Relaxed structures: SnGe

In SnGe, every Ge atom was replaced by Al, Ga or Au. Each began in the structure of SnGe, and the atoms and the lattice relaxed within its symmetry.

SnAl (P63/mmc), unstable to distortion according to a learned potential, relaxed in PBEsol:
{"group": "P6_3/mmc", "cell": {"a": 4.62, "c": 6.116}, "sites": [["Al", "2c", "1/3", "2/3", 0.25], ["Sn", "2d", "1/3", "2/3", 0.75]]}

SnGa (P63mc), unstable to distortion according to a learned potential, relaxed in PBEsol:
{"group": "P6_3mc", "cell": {"a": 4.03, "c": 7.874}, "sites": [["Ga", "2b", "1/3", "2/3", 0.3536], ["Sn", "2b", "1/3", "2/3", 0.0224]]}

SnAu (P63/mmc), unstable to distortion according to a learned potential, relaxed in PBEsol:
{"group": "P6_3/mmc", "cell": {"a": 4.741, "c": 5.533}, "sites": [["Au", "2c", "1/3", "2/3", 0.25], ["Sn", "2d", "1/3", "2/3", 0.75]]}

SnAu (P63mc), held on the lattice of SnGe, relaxed in PBEsol:
{"group": "P6_3mc", "cell": {"a": 4.311, "c": 7.092}, "sites": [["Au", "2b", "1/3", "2/3", 0.3753], ["Sn", "2b", "1/3", "2/3", 0.0007]]}
